VMnAlC (P3m1)

VMnAlC was built from VMnAlC (P-6m2; itself made from Cr2AlC by substitution) by rearranging the V and Mn atoms into a pattern of space group P3m1.

Method
We optimised the atoms and lattice with plane-wave PBE in GPAW, keeping the symmetry. We then ran r2SCAN (VASP) on the result. For comparison we relaxed it with the machine-learned potential MACE-MPA-0.

Computing times, on virtual CPUs of a shared server
Method | k-points | One run
PBE (GPAW) | 12×12×1 | 17 min on 8 CPUs
r2SCAN (VASP) | 12×12×1 | not given
MACE-MPA-0 | n/a | under 1 s on 1 CPU
One run is the wall time to compute the 16-atom cell from scratch, at fixed geometry with those k-points, plus any analysis of its bands, orbitals and charges, which differs between methods.

The formation energy's elemental references include diamond-cubic C and antiferromagnetic fcc Mn. The spins were started parallel, and another order may lie lower.

Structure
The crystal is trigonal, P3m1 (No. 156), with a = 2.899 Å, c = 25.463 Å. Its sites are C 1a (0, 0, 0.1293), 1a (0, 0, 0.6185), 1a (0, 0, 0.3796), 1a (0, 0, 0.8786); Al 1c (2/3, 1/3, 0.9991), 1c (2/3, 1/3, 0.4990), 1b (1/3, 2/3, 0.2496), 1b (1/3, 2/3, 0.7484); V 1b (1/3, 2/3, 0.0838), 1c (2/3, 1/3, 0.3344), 1c (2/3, 1/3, 0.8330), 1c (2/3, 1/3, 0.6637); Mn 1b (1/3, 2/3, 0.5797), 1b (1/3, 2/3, 0.4184), 1b (1/3, 2/3, 0.9171), 1c (2/3, 1/3, 0.1676).

Properties
Property | PBE | MACE-MPA-0 | r2SCAN
Formation energy (eV/atom) | −0.346 | −0.349 | n/a
Spin moment per atom (μB) | 0.37 | n/a | 0.70
Volume per atom (Å³) | 11.59 | 11.50 | n/a
Bulk modulus (GPa) | n/a | 165 | n/a

It has no band gap in PBE, and the states at the Fermi level are mainly Mn d and V d.

Stability
At 0 K, MACE-MPA-0 finds no imaginary vibration in a supercell of 64 atoms. In PBE another ordering, of space group P-3m1, lies 20 meV/atom lower.